Relaxed structures: P

In a sheet of pure P, one P atom in 32 was replaced by Si, Zn or Ge. All runs used one cell of 32 atoms, in which the atoms and the in-plane lattice relaxed.

Si substituting for P in a sheet of P, 1 in 32, spin-polarized, relaxed in r2SCAN (VASP):
32
Lattice="13.1302 0 0 -6.5651 11.3711 0 0 0 14.2782" pbc="T T F"
P 3.288 1.899 6.542
P 6.565 1.896 6.48
P 9.843 1.899 6.542
P -1.647 4.741 6.542
P 1.647 4.741 6.542
P 4.921 4.737 6.506
P 8.209 4.737 6.506
P -3.284 7.58 6.48
P 0 7.572 6.505
P 3.284 7.58 6.48
P 6.565 7.583 6.506
P -4.924 10.417 6.542
P -1.648 10.428 6.505
P 1.648 10.428 6.505
P 4.924 10.417 6.542
Si 0 1.895 6.895
P 6.565 0.007 7.705
P 4.95 2.834 7.714
P 8.18 2.834 7.714
P -3.288 5.713 7.714
P 0 5.694 7.744
P 3.288 5.713 7.714
P 6.565 5.686 7.715
P -4.903 8.51 7.714
P -1.647 8.525 7.705
P 1.647 8.525 7.705
P 4.903 8.51 7.714
P -3.275 11.367 7.744
P 3.275 11.367 7.744
P 1.769 2.917 7.829
P 11.361 2.917 7.829
P 6.565 11.223 7.829

Si substituting for P in a sheet of P, 1 in 32, spin-polarized, relaxed in PBEsol (VASP):
32
Lattice="13.0122 0 0 -6.5061 11.2689 0 0 0 14.2782" pbc="T T F"
P 6.506 1.88 6.45
P -3.255 7.512 6.45
P 3.255 7.512 6.45
P 3.247 1.881 6.536
P 9.765 1.881 6.536
P -1.626 4.689 6.536
P 1.626 4.689 6.536
P 4.875 4.693 6.487
P 8.137 4.693 6.487
P 0 7.499 6.481
P 6.506 7.518 6.487
P -4.885 10.333 6.536
P -1.638 10.337 6.481
P 1.638 10.337 6.481
P 4.885 10.333 6.536
Si 0 1.878 6.953
P 6.506 0.009 7.7
P 4.909 2.806 7.716
P 8.103 2.806 7.716
P 6.506 5.634 7.718
P -3.258 5.666 7.716
P 3.258 5.666 7.716
P -4.855 8.432 7.716
P -1.635 8.447 7.7
P 1.635 8.447 7.7
P 4.855 8.432 7.716
P 0 5.648 7.759
P -3.242 11.262 7.759
P 3.242 11.262 7.759
P 1.778 2.905 7.878
P 11.234 2.905 7.878
P 6.506 11.094 7.878

Zn substituting for P in a sheet of P, 1 in 32, spin-polarized, relaxed in r2SCAN (VASP):
32
Lattice="13.1606 0 0 -6.5803 11.3974 0 0 0 14.2782" pbc="T T F"
P 6.58 1.886 6.337
P -3.278 7.605 6.337
P 3.278 7.605 6.337
P 4.918 4.739 6.381
P 8.242 4.739 6.381
P 6.58 7.618 6.381
P 0 7.562 6.457
P -1.677 10.466 6.457
P 1.677 10.466 6.457
P 3.239 1.906 6.606
P 9.921 1.906 6.606
P -1.625 4.701 6.606
P 1.625 4.701 6.606
P -4.967 10.488 6.606
P 4.967 10.488 6.606
P 6.58 0.027 7.616
P 5.013 2.846 7.61
P 8.148 2.846 7.61
P 6.58 5.699 7.567
P -3.326 5.768 7.61
P 3.326 5.768 7.61
P -4.893 8.483 7.61
P -1.668 8.535 7.616
P 1.668 8.535 7.616
P 4.893 8.483 7.61
P 0 5.729 7.777
P -3.264 11.382 7.777
P 3.264 11.382 7.777
Zn 0 1.9 7.882
P 1.956 3.029 8.001
P 11.205 3.029 8.001
P 6.58 11.039 8.001

Zn substituting for P in a sheet of P, 1 in 32, spin-polarized, relaxed in PBEsol (VASP):
32
Lattice="13.0135 0 0 -6.5067 11.27 0 0 0 14.2782" pbc="T T F"
P 6.507 1.866 6.311
P -3.242 7.52 6.311
P 3.242 7.52 6.311
P 4.857 4.683 6.369
P 8.156 4.683 6.369
P 0 7.47 6.427
P 6.507 7.54 6.369
P -1.664 10.352 6.427
P 1.664 10.352 6.427
P 3.186 1.882 6.593
P 9.827 1.882 6.593
P -1.596 4.636 6.593
P 1.596 4.636 6.593
P -4.917 10.387 6.593
P 4.917 10.387 6.593
P 6.507 0.028 7.611
P 4.954 2.809 7.621
P 8.06 2.809 7.621
P 6.507 5.635 7.58
P -3.283 5.703 7.621
P 3.283 5.703 7.621
P -4.836 8.393 7.621
P -1.651 8.438 7.611
P 1.651 8.438 7.611
P 4.836 8.393 7.621
P 0 5.676 7.789
P -3.218 11.25 7.789
P 3.218 11.25 7.789
Zn 0 1.878 7.911
P 1.967 3.014 8.052
P 11.047 3.014 8.052
P 6.507 10.877 8.052

Ge substituting for P in a sheet of P, 1 in 32, spin-polarized, relaxed in r2SCAN (VASP):
32
Lattice="13.1618 0 0 -6.5809 11.3985 0 0 0 14.2782" pbc="T T F"
P 3.317 1.909 6.538
P 6.581 1.904 6.494
P 9.845 1.909 6.538
P 4.936 4.749 6.523
P 8.226 4.749 6.523
P -1.667 4.768 6.538
P 1.667 4.768 6.538
P -3.294 7.597 6.494
P 0 7.592 6.514
P 3.294 7.597 6.494
P 6.581 7.599 6.523
P -4.93 10.421 6.538
P 4.93 10.421 6.538
P -1.651 10.452 6.514
P 1.651 10.452 6.514
Ge 0 1.9 6.77
P 6.581 0.007 7.714
P 4.965 2.839 7.725
P 8.196 2.839 7.725
P -3.296 5.73 7.725
P 0 5.702 7.739
P 3.296 5.73 7.725
P 6.581 5.699 7.732
P -4.912 8.528 7.725
P -1.651 8.545 7.714
P 1.651 8.545 7.714
P 4.912 8.528 7.725
P -3.288 11.397 7.739
P 3.288 11.397 7.739
P 1.799 2.939 7.805
P 11.362 2.939 7.805
P 6.581 11.221 7.805

Ge substituting for P in a sheet of P, 1 in 32, spin-polarized, relaxed in PBEsol (VASP):
32
Lattice="13.0457 0 0 -6.5229 11.2979 0 0 0 14.2782" pbc="T T F"
P 3.279 1.891 6.53
P 6.523 1.888 6.465
P 9.767 1.891 6.53
P -1.646 4.719 6.53
P 1.646 4.719 6.53
P 4.889 4.706 6.505
P 8.157 4.706 6.505
P -3.266 7.529 6.465
P 0 7.52 6.49
P 3.266 7.529 6.465
P 6.523 7.535 6.505
P -4.89 10.337 6.53
P 4.89 10.337 6.53
P -1.641 10.362 6.49
P 1.641 10.362 6.49
Ge 0 1.883 6.843
P 6.523 0.01 7.71
P 4.924 2.81 7.728
P 8.122 2.81 7.728
P 6.523 5.649 7.737
P -3.265 5.684 7.728
P 3.265 5.684 7.728
P -4.864 8.453 7.728
P -1.639 8.469 7.71
P 1.639 8.469 7.71
P 4.864 8.453 7.728
P 0 5.655 7.752
P -3.256 11.295 7.752
P 3.256 11.295 7.752
P 1.813 2.93 7.855
P 11.232 2.93 7.855
P 6.523 11.087 7.855
